Relaxed structures: LiNbO3

The amount of Cu in LiNbO3 was varied, by putting it in place of one Li atom in cells of 70, 40 and 20 atoms. In each cell the atoms and the lattice relaxed.

LiNbO3 (R3c), relaxed in WC (Quantum ESPRESSO):
{"group": "R3c", "cell": {"a": 5.144, "c": 13.837}, "sites": [["Li", "6a", 0, 0, 0.499], ["Nb", "6a", 0, 0, 0.2169], ["O", "18b", 0.0467, 0.344, 0.2816]]}

Cu substituting for Li in LiNbO3 (R3c), 7.14% Cu, relaxed in HSE06 (our DFT code):
{"group": "R3", "cell": {"a": 13.607, "c": 13.864}, "sites": [["Cu", "3a", 0, 0, 0.0434], ["Li", "3a", 0, 0, 0.4998], ["Li", "9b", 0.0469, 0.8097, 0.666], ["Li", "9b", 0.0499, 0.8105, 0.1671], ["Li", "9b", 0.1425, 0.428, 0.0006], ["Li", "9b", 0.1432, 0.428, 0.499], ["Nb", "3a", 0, 0, 0.2823], ["Nb", "3a", 0, 0, 0.782], ["Nb", "9b", 0.0454, 0.8088, 0.9475], ["Nb", "9b", 0.0477, 0.8096, 0.4475], ["Nb", "9b", 0.1415, 0.4253, 0.7834], ["Nb", "9b", 0.1435, 0.4298, 0.2813], ["O", "9b", 0.0096, 0.3227, 0.7192], ["O", "9b", 0.0174, 0.6817, 0.5518], ["O", "9b", 0.0282, 0.1326, 0.7175], ["O", "9b", 0.0329, 0.4796, 0.5518], ["O", "9b", 0.0443, 0.4569, 0.886], ["O", "9b", 0.0568, 0.1332, 0.3852], ["O", "9b", 0.0603, 0.1681, 0.0539], ["O", "9b", 0.0655, 0.4913, 0.2184], ["O", "9b", 0.1235, 0.751, 0.051], ["O", "9b", 0.1309, 0.1006, 0.8809], ["O", "9b", 0.1399, 0.0775, 0.2189], ["O", "9b", 0.1524, 0.7814, 0.3847], ["O", "9b", 0.1529, 0.7526, 0.7178], ["O", "9b", 0.1608, 0.1103, 0.5513]]}

Cu substituting for Li in LiNbO3 (R3c), 7.14% Cu, relaxed in PBEsol (our DFT code):
{"group": "R3", "cell": {"a": 13.596, "c": 13.851}, "sites": [["Cu", "3a", 0, 0, 0.9506], ["Li", "3a", 0, 0, 0.5001], ["Li", "9b", 0.048, 0.2387, 0.6658], ["Li", "9b", 0.0483, 0.2387, 0.168], ["Li", "9b", 0.143, 0.7135, 0.0007], ["Li", "9b", 0.1432, 0.7162, 0.4992], ["Nb", "3a", 0, 0, 0.217], ["Nb", "3a", 0, 0, 0.7169], ["Nb", "9b", 0.0468, 0.2369, 0.3846], ["Nb", "9b", 0.0497, 0.2411, 0.882], ["Nb", "9b", 0.1422, 0.7116, 0.7183], ["Nb", "9b", 0.1426, 0.714, 0.2185], ["O", "9b", 0.0018, 0.6518, 0.782], ["O", "9b", 0.0192, 0.3433, 0.9484], ["O", "9b", 0.0315, 0.9005, 0.12], ["O", "9b", 0.0381, 0.5806, 0.2824], ["O", "9b", 0.0384, 0.5525, 0.9494], ["O", "9b", 0.0499, 0.8898, 0.4492], ["O", "9b", 0.0621, 0.9208, 0.7806], ["O", "9b", 0.066, 0.5811, 0.6158], ["O", "9b", 0.1247, 0.3787, 0.448], ["O", "9b", 0.133, 0.056, 0.615], ["O", "9b", 0.1336, 0.0288, 0.2832], ["O", "9b", 0.1457, 0.3668, 0.7818], ["O", "9b", 0.1578, 0.3977, 0.1157], ["O", "9b", 0.1641, 0.0591, 0.9466]]}

Cu substituting for Li in LiNbO3 (R3c), 7.14% Cu, relaxed in r2SCAN (our DFT code):
{"group": "R3", "cell": {"a": 13.613, "c": 13.907}, "sites": [["Cu", "3a", 0, 0, 0.955], ["Li", "3a", 0, 0, 0.5004], ["Li", "9b", 0.0478, 0.2387, 0.6663], ["Li", "9b", 0.0485, 0.2387, 0.168], ["Li", "9b", 0.143, 0.7136, 0.0009], ["Li", "9b", 0.1435, 0.7163, 0.4998], ["Nb", "3a", 0, 0, 0.2178], ["Nb", "3a", 0, 0, 0.7177], ["Nb", "9b", 0.047, 0.2369, 0.3853], ["Nb", "9b", 0.0496, 0.2414, 0.883], ["Nb", "9b", 0.1421, 0.7119, 0.719], ["Nb", "9b", 0.1428, 0.7142, 0.2192], ["O", "9b", 0.0017, 0.6525, 0.7816], ["O", "9b", 0.0186, 0.3435, 0.9478], ["O", "9b", 0.032, 0.9005, 0.119], ["O", "9b", 0.0388, 0.5534, 0.9488], ["O", "9b", 0.039, 0.5806, 0.2821], ["O", "9b", 0.0497, 0.8904, 0.4487], ["O", "9b", 0.0616, 0.9207, 0.7808], ["O", "9b", 0.0655, 0.5807, 0.6155], ["O", "9b", 0.1253, 0.3786, 0.4475], ["O", "9b", 0.1334, 0.0557, 0.6147], ["O", "9b", 0.1339, 0.0295, 0.2825], ["O", "9b", 0.1455, 0.3673, 0.7814], ["O", "9b", 0.1573, 0.3973, 0.115], ["O", "9b", 0.1649, 0.0593, 0.9462]]}

Cu substituting for Li in LiNbO3 (R3c), 7.14% Cu, relaxed in r2SCAN+D3(BJ) (our DFT code):
{"group": "R3", "cell": {"a": 13.546, "c": 13.851}, "sites": [["Cu", "3a", 0, 0, 0.0442], ["Li", "3a", 0, 0, 0.4993], ["Li", "9b", 0.047, 0.8097, 0.6655], ["Li", "9b", 0.0497, 0.8103, 0.1667], ["Li", "9b", 0.1424, 0.4279, 0.0003], ["Li", "9b", 0.143, 0.428, 0.4985], ["Nb", "3a", 0, 0, 0.2824], ["Nb", "3a", 0, 0, 0.7825], ["Nb", "9b", 0.0452, 0.8086, 0.9478], ["Nb", "9b", 0.0476, 0.8095, 0.4476], ["Nb", "9b", 0.1413, 0.425, 0.7839], ["Nb", "9b", 0.1435, 0.4298, 0.2815], ["O", "9b", 0.0074, 0.3231, 0.719], ["O", "9b", 0.0147, 0.6804, 0.5517], ["O", "9b", 0.0306, 0.1348, 0.7176], ["O", "9b", 0.0345, 0.4782, 0.552], ["O", "9b", 0.0458, 0.4597, 0.8859], ["O", "9b", 0.0547, 0.1335, 0.3852], ["O", "9b", 0.0596, 0.1649, 0.0539], ["O", "9b", 0.0628, 0.4901, 0.2184], ["O", "9b", 0.1261, 0.7535, 0.0511], ["O", "9b", 0.1319, 0.0988, 0.8812], ["O", "9b", 0.1416, 0.0805, 0.2191], ["O", "9b", 0.1505, 0.7527, 0.7179], ["O", "9b", 0.1519, 0.7789, 0.3846], ["O", "9b", 0.1581, 0.1091, 0.5513]]}

Cu substituting for Li in LiNbO3 (R3c), 7.14% Cu, relaxed in HSEsol (our DFT code):
{"group": "R3", "cell": {"a": 13.504, "c": 13.741}, "sites": [["Cu", "3a", 0, 0, 0.0435], ["Li", "3a", 0, 0, 0.4999], ["Li", "9b", 0.0469, 0.8098, 0.6661], ["Li", "9b", 0.0497, 0.8103, 0.1672], ["Li", "9b", 0.1425, 0.4279, 0.0008], ["Li", "9b", 0.1431, 0.428, 0.4991], ["Nb", "3a", 0, 0, 0.2829], ["Nb", "3a", 0, 0, 0.7829], ["Nb", "9b", 0.0453, 0.8087, 0.9483], ["Nb", "9b", 0.0476, 0.8095, 0.4481], ["Nb", "9b", 0.1416, 0.4255, 0.7841], ["Nb", "9b", 0.1435, 0.4298, 0.282], ["O", "9b", 0.0089, 0.3226, 0.7188], ["O", "9b", 0.0167, 0.6816, 0.5515], ["O", "9b", 0.0287, 0.1334, 0.7172], ["O", "9b", 0.0331, 0.479, 0.5517], ["O", "9b", 0.0451, 0.4576, 0.8857], ["O", "9b", 0.056, 0.133, 0.385], ["O", "9b", 0.0603, 0.167, 0.0536], ["O", "9b", 0.0647, 0.4913, 0.2181], ["O", "9b", 0.124, 0.7519, 0.0507], ["O", "9b", 0.1308, 0.0997, 0.8808], ["O", "9b", 0.1406, 0.0784, 0.2187], ["O", "9b", 0.152, 0.7523, 0.7176], ["O", "9b", 0.1526, 0.7808, 0.3843], ["O", "9b", 0.1601, 0.1103, 0.551]]}

Cu substituting for Li in LiNbO3 (R3c), 12.5% Cu, relaxed in HSE06 (our DFT code):
{"group": "R3", "cell": {"a": 10.3, "c": 13.88}, "sites": [["Cu", "3a", 0, 0, 0.0426], ["Li", "3a", 0, 0, 0.5027], ["Li", "9b", 0.001, 0.5028, 0.4979], ["Li", "9b", 0.1661, 0.83, 0.3333], ["Nb", "3a", 0, 0, 0.2811], ["Nb", "3a", 0, 0, 0.7805], ["Nb", "9b", 0.1669, 0.3359, 0.6139], ["Nb", "9b", 0.1675, 0.3379, 0.116], ["O", "9b", 0.0233, 0.3543, 0.7171], ["O", "9b", 0.0242, 0.6699, 0.2186], ["O", "9b", 0.0247, 0.1711, 0.2182], ["O", "9b", 0.0253, 0.8548, 0.7167], ["O", "9b", 0.142, 0.6738, 0.7203], ["O", "9b", 0.1481, 0.4754, 0.2182], ["O", "9b", 0.161, 0.1424, 0.3851], ["O", "9b", 0.1661, 0.0198, 0.8806]]}

Cu substituting for Li in LiNbO3 (R3c), 12.5% Cu, relaxed in PBEsol (our DFT code):
{"group": "R3", "cell": {"a": 10.283, "c": 13.872}, "sites": [["Cu", "3a", 0, 0, 0.0487], ["Li", "3a", 0, 0, 0.5021], ["Li", "9b", 0.0015, 0.5025, 0.4982], ["Li", "9b", 0.1663, 0.8307, 0.3335], ["Nb", "3a", 0, 0, 0.2823], ["Nb", "3a", 0, 0, 0.781], ["Nb", "9b", 0.1667, 0.3371, 0.1171], ["Nb", "9b", 0.1673, 0.3363, 0.6145], ["O", "9b", 0.0229, 0.3528, 0.7164], ["O", "9b", 0.0229, 0.671, 0.218], ["O", "9b", 0.0234, 0.1724, 0.2187], ["O", "9b", 0.0248, 0.8529, 0.7159], ["O", "9b", 0.1469, 0.6742, 0.7196], ["O", "9b", 0.1492, 0.4764, 0.2174], ["O", "9b", 0.161, 0.1434, 0.3847], ["O", "9b", 0.1652, 0.0185, 0.8793]]}

Cu substituting for Li in LiNbO3 (R3c), 12.5% Cu, relaxed in r2SCAN (our DFT code):
{"group": "R3", "cell": {"a": 10.302, "c": 13.924}, "sites": [["Cu", "3a", 0, 0, 0.0442], ["Li", "3a", 0, 0, 0.5017], ["Li", "9b", 0.0011, 0.5025, 0.4982], ["Li", "9b", 0.1662, 0.8305, 0.3331], ["Nb", "3a", 0, 0, 0.2813], ["Nb", "3a", 0, 0, 0.7807], ["Nb", "9b", 0.167, 0.3357, 0.6139], ["Nb", "9b", 0.1672, 0.3377, 0.1162], ["O", "9b", 0.0218, 0.3522, 0.7169], ["O", "9b", 0.0224, 0.6706, 0.2186], ["O", "9b", 0.0228, 0.1717, 0.2184], ["O", "9b", 0.0239, 0.8525, 0.7167], ["O", "9b", 0.1457, 0.674, 0.72], ["O", "9b", 0.1501, 0.4773, 0.2179], ["O", "9b", 0.1608, 0.1442, 0.3849], ["O", "9b", 0.1654, 0.0178, 0.8805]]}

Cu substituting for Li in LiNbO3 (R3c), 12.5% Cu, relaxed in r2SCAN+D3(BJ) (our DFT code):
{"group": "R3", "cell": {"a": 10.254, "c": 13.867}, "sites": [["Cu", "3a", 0, 0, 0.0434], ["Li", "3a", 0, 0, 0.5012], ["Li", "9b", 0.001, 0.5025, 0.4982], ["Li", "9b", 0.1661, 0.8306, 0.333], ["Nb", "3a", 0, 0, 0.2812], ["Nb", "3a", 0, 0, 0.7811], ["Nb", "9b", 0.1669, 0.3355, 0.6142], ["Nb", "9b", 0.1673, 0.338, 0.1164], ["O", "9b", 0.0207, 0.3507, 0.7169], ["O", "9b", 0.0216, 0.6711, 0.2186], ["O", "9b", 0.0217, 0.1721, 0.2182], ["O", "9b", 0.0228, 0.8513, 0.7168], ["O", "9b", 0.1461, 0.6743, 0.7201], ["O", "9b", 0.1517, 0.4786, 0.218], ["O", "9b", 0.1603, 0.1451, 0.3848], ["O", "9b", 0.165, 0.0165, 0.8808]]}

Cu substituting for Li in LiNbO3 (R3c), 12.5% Cu, relaxed in HSEsol (our DFT code):
{"group": "R3", "cell": {"a": 10.221, "c": 13.757}, "sites": [["Cu", "3a", 0, 0, 0.0427], ["Li", "3a", 0, 0, 0.5025], ["Li", "9b", 0.001, 0.5025, 0.4986], ["Li", "9b", 0.1662, 0.8304, 0.3337], ["Nb", "3a", 0, 0, 0.2818], ["Nb", "3a", 0, 0, 0.7814], ["Nb", "9b", 0.167, 0.3357, 0.6146], ["Nb", "9b", 0.1673, 0.3376, 0.1167], ["O", "9b", 0.0229, 0.3532, 0.7167], ["O", "9b", 0.0237, 0.6707, 0.2182], ["O", "9b", 0.0241, 0.1718, 0.2179], ["O", "9b", 0.025, 0.8537, 0.7163], ["O", "9b", 0.1436, 0.6743, 0.7199], ["O", "9b", 0.1492, 0.4761, 0.2178], ["O", "9b", 0.1606, 0.1429, 0.3847], ["O", "9b", 0.1654, 0.0188, 0.8802]]}

Cu substituting for Li in LiNbO3 (R3c), 25% Cu, relaxed in HSE06 (our DFT code):
20
Lattice="-2.5833 4.4744 0 2.5833 4.4744 0 0 -2.9829 -9.2668" pbc="T T T"
Cu 0 5.966 -8.733
O -0.572 1.44 -8.552
O 1.622 3.259 -8.552
O -1.05 4.25 -8.552
Nb 0 2.983 -7.645
Li 0 0 -6.973
O 0.947 1.718 -6.234
O -1.569 2.795 -6.234
O 0.622 4.436 -6.234
Nb 0 5.966 -5.342
Li 0 2.983 -4.615
O -1.012 1.297 -3.94
O 1.966 2.949 -3.94
O -0.954 4.702 -3.94
Nb 0 0 -3.038
Li 0 5.966 -2.347
O 0.652 1.483 -1.673
O -1.625 3.168 -1.673
O 0.973 4.297 -1.673
Nb 0 2.983 -0.79

Cu substituting for Li in LiNbO3 (R3c), 25% Cu, relaxed in PBEsol (our DFT code):
20
Lattice="-2.5739 4.4581 0 2.5739 4.4581 0 0 -2.9721 -9.2707" pbc="T T T"
Cu 0 5.944 -8.652
O -0.619 1.427 -8.57
O 1.648 3.209 -8.57
O -1.029 4.281 -8.57
Nb 0 2.972 -7.634
Li 0 0 -6.958
O 0.923 1.698 -6.243
O -1.565 2.81 -6.243
O 0.642 4.409 -6.243
Nb 0 5.944 -5.333
Li 0 2.972 -4.619
O -1.007 1.308 -3.953
O 1.945 2.932 -3.953
O -0.937 4.677 -3.953
Nb 0 0 -3.021
Li 0 5.944 -2.365
O 0.666 1.472 -1.685
O -1.632 3.145 -1.685
O 0.966 4.299 -1.685
Nb 0 2.972 -0.782

Cu substituting for Li in LiNbO3 (R3c), 25% Cu, relaxed in r2SCAN (our DFT code):
20
Lattice="-2.5812 4.4708 0 2.5812 4.4708 0 0 -2.9805 -9.2995" pbc="T T T"
Cu 0 5.961 -8.74
O -0.611 1.434 -8.588
O 1.645 3.225 -8.588
O -1.034 4.283 -8.588
Nb 0 2.981 -7.666
Li 0 0 -6.989
O 0.93 1.697 -6.258
O -1.576 2.817 -6.258
O 0.647 4.428 -6.258
Nb 0 5.961 -5.358
Li 0 2.981 -4.635
O -1.005 1.316 -3.956
O 1.944 2.942 -3.956
O -0.939 4.683 -3.956
Nb 0 0 -3.044
Li 0 5.961 -2.365
O 0.672 1.476 -1.679
O -1.639 3.15 -1.679
O 0.966 4.315 -1.679
Nb 0 2.981 -0.792

Cu substituting for Li in LiNbO3 (R3c), 25% Cu, relaxed in WC (Quantum ESPRESSO):
20
Lattice="-2.5784 4.466 0 2.5784 4.466 0 0 -2.9773 -9.2761" pbc="T T T"
Cu 0 5.955 -8.661
O -0.618 1.429 -8.579
O 1.649 3.216 -8.579
O -1.032 4.286 -8.579
Nb 0 2.977 -7.635
Li 0 0 -6.954
O 0.924 1.7 -6.249
O -1.568 2.815 -6.249
O 0.644 4.416 -6.249
Nb 0 5.955 -5.333
Li 0 2.977 -4.613
O -1.009 1.31 -3.958
O 1.948 2.937 -3.958
O -0.939 4.685 -3.958
Nb 0 0 -3.02
Li 0 5.955 -2.358
O 0.667 1.474 -1.688
O -1.635 3.152 -1.688
O 0.969 4.307 -1.688
Nb 0 2.977 -0.779

Cu substituting for Li in LiNbO3 (R3c), 25% Cu, relaxed in r2SCAN+D3(BJ) (our DFT code):
20
Lattice="-2.57 4.4515 0 2.57 4.4515 0 0 -2.9676 -9.2611" pbc="T T T"
Cu 0 5.935 -8.711
O -0.61 1.424 -8.555
O 1.642 3.212 -8.555
O -1.032 4.267 -8.555
Nb 0 2.968 -7.629
Li 0 0 -6.963
O 0.917 1.68 -6.231
O -1.574 2.817 -6.231
O 0.657 4.406 -6.231
Nb 0 5.935 -5.333
Li 0 2.968 -4.617
O -0.997 1.323 -3.94
O 1.923 2.927 -3.94
O -0.926 4.654 -3.94
Nb 0 0 -3.028
Li 0 5.935 -2.357
O 0.681 1.466 -1.672
O -1.641 3.129 -1.672
O 0.96 4.309 -1.672
Nb 0 2.968 -0.787

Cu substituting for Li in LiNbO3 (R3c), 25% Cu, relaxed in HSEsol (our DFT code):
20
Lattice="-2.5621 4.4377 0 2.5621 4.4377 0 0 -2.9585 -9.1848" pbc="T T T"
Cu 0 5.917 -8.647
O -0.581 1.423 -8.484
O 1.621 3.223 -8.484
O -1.04 4.229 -8.484
Nb 0 2.958 -7.569
Li 0 0 -6.903
O 0.929 1.698 -6.184
O -1.556 2.785 -6.184
O 0.628 4.393 -6.184
Nb 0 5.917 -5.285
Li 0 2.958 -4.572
O -1.005 1.297 -3.909
O 1.941 2.919 -3.909
O -0.936 4.659 -3.909
Nb 0 0 -2.998
Li 0 5.917 -2.328
O 0.655 1.464 -1.66
O -1.621 3.138 -1.66
O 0.966 4.273 -1.66
Nb 0 2.958 -0.772
